Relaxed structures: Cu2CdSnTe4

In Cu2CdSnTe4, one Cu atom in 8 was replaced by P, Cr or Mo. All runs used one cell of 32 atoms, in which the atoms and the lattice relaxed.

Cu2CdSnTe4 (I-42m), relaxed in PBEsol:
{"group": "I-42m", "cell": {"a": 6.203, "c": 12.243}, "sites": [["Cd", "2a", 0, 0, 0], ["Cu", "4d", 0, 0.5, 0.25], ["Sn", "2b", 0, 0, 0.5], ["Te", "8i", 0.2492, 0.2492, 0.6432]]}

P substituting for Cu in Cu2CdSnTe4 (I-42m), 1 in 8, relaxed in PBEsol:
32
Lattice="6.2359 -6.1625 -0.1322 -6.1712 -6.0977 0.0591 6.3939 -0.1052 -12.5151" pbc="T T T"
Sn 9.577 -9.277 -12.61
Cd 6.343 -0.198 -12.469
Te 5.21 -8.194 -11.002
Te 7.89 -4.675 -10.797
Te 1.726 -4.619 -10.672
Te 4.784 -1.58 -10.61
P 3.898 -5.969 -9.898
Cu 9.429 -6.206 -9.474
Cu 6.687 -2.862 -9.424
Cu 6.433 -9.49 -9.153
Te 2.098 -7.199 -8.276
Te 7.88 -7.713 -8.088
Te 5.002 -4.294 -7.995
Te 4.797 -10.946 -7.927
Cd 3.197 -9.16 -6.491
Sn 6.281 -6.197 -6.321
Sn 0.064 -6.655 -6.204
Cd 3.039 -3.207 -6.127
Te 1.58 -10.602 -4.589
Te 4.699 -7.716 -4.575
Te 1.408 -4.767 -4.508
Te -1.732 -7.676 -4.263
Cu 3.129 -6.185 -3.287
Cu -0.023 -9.205 -3.154
Cu -0.017 -3.137 -3.131
Cu -3.24 -6.025 -3.05
Te 1.623 -7.704 -1.904
Te 4.684 -4.734 -1.899
Te 1.484 -1.561 -1.779
Te -1.582 -4.61 -1.746
Sn 3.081 -3.227 -0.17
Cd 0.082 -6.166 -0.119

Cr substituting for Cu in Cu2CdSnTe4 (I-42m), 1 in 8, spin-polarized, relaxed in PBEsol:
{"group": "I-4", "cell": {"a": 8.804, "c": 24.639}, "sites": [["Cd", "8g", 0.2452, 0.7488, 0.3765], ["Cr", "2d", 0, 0.5, 0.75], ["Cu", "2a", 0, 0, 0], ["Cu", "2b", 0, 0, 0.5], ["Cu", "2c", 0, 0.5, 0.25], ["Cu", "4e", 0, 0, 0.2521], ["Cu", "4f", 0, 0.5, 0.5013], ["Sn", "8g", 0.2481, 0.2516, 0.376], ["Te", "8g", 0, 0.7487, 0.0521], ["Te", "8g", 0.0002, 0.7508, 0.5535], ["Te", "8g", 0.0004, 0.2512, 0.3035], ["Te", "8g", 0.0022, 0.759, 0.8058]]}

Mo substituting for Cu in Cu2CdSnTe4 (I-42m), 1 in 8, relaxed in PBEsol:
{"group": "I-4", "cell": {"a": 8.787, "c": 24.835}, "sites": [["Cd", "8g", 0.2358, 0.7531, 0.3774], ["Cu", "2a", 0, 0, 0], ["Cu", "2b", 0, 0, 0.5], ["Cu", "2c", 0, 0.5, 0.25], ["Cu", "4e", 0, 0, 0.2535], ["Cu", "4f", 0, 0.5, 0.5013], ["Mo", "2d", 0, 0.5, 0.75], ["Sn", "8g", 0.2457, 0.7534, 0.1238], ["Te", "8g", 0.0016, 0.7509, 0.553], ["Te", "8g", 0.0036, 0.2519, 0.3035], ["Te", "8g", 0.0052, 0.2511, 0.052], ["Te", "8g", 0.0125, 0.7532, 0.8031]]}
